Relaxed structures: Ga2PAs

Biaxial strain was applied to Ga2PAs in the (100) plane. Positive strain is tensile. Indices refer to the conventional cell of the ordered crystal (P-4m2). On the cubic axes of the simpler crystal in which P and As aren't told apart, (100) is of the type {110}. The atoms and the rest of the lattice relaxed, so that the only stress is the imposed one.

Ga2PAs (P-4m2), -1% biaxial strain in the (100) plane, relaxed in PBE (VASP):
{"group": "Pmm2", "cell": {"a": 3.937, "b": 3.997, "c": 5.568}, "sites": [["As", "1d", 0.5, 0.5, 0.4989], ["Ga", "1b", 0, 0.5, 0.7604], ["Ga", "1c", 0.5, 0, 0.2417], ["P", "1a", 0, 0, 0.999]]}

Ga2PAs (P-4m2), +1% biaxial strain in the (100) plane, relaxed in PBE (VASP):
{"group": "Pmm2", "cell": {"a": 3.958, "b": 4.017, "c": 5.68}, "sites": [["As", "1d", 0.5, 0.5, 0.4991], ["Ga", "1b", 0, 0.5, 0.76], ["Ga", "1c", 0.5, 0, 0.2417], ["P", "1a", 0, 0, 0.9992]]}

Ga2PAs (P-4m2), +2% biaxial strain in the (100) plane, relaxed in PBE (VASP):
{"group": "Pmm2", "cell": {"a": 3.942, "b": 4.056, "c": 5.736}, "sites": [["As", "1d", 0.5, 0.5, 0.4982], ["Ga", "1b", 0, 0.5, 0.7606], ["Ga", "1c", 0.5, 0, 0.2426], ["P", "1a", 0, 0, 0.9986]]}

Ga2PAs (P-4m2), +2% biaxial strain in the (100) plane, other dimensions held, relaxed in PBE (VASP):
{"group": "Pmm2", "cell": {"a": 3.977, "b": 4.056, "c": 5.736}, "sites": [["As", "1d", 0.5, 0.5, 0.4988], ["Ga", "1b", 0, 0.5, 0.7601], ["Ga", "1c", 0.5, 0, 0.2421], ["P", "1a", 0, 0, 0.9991]]}
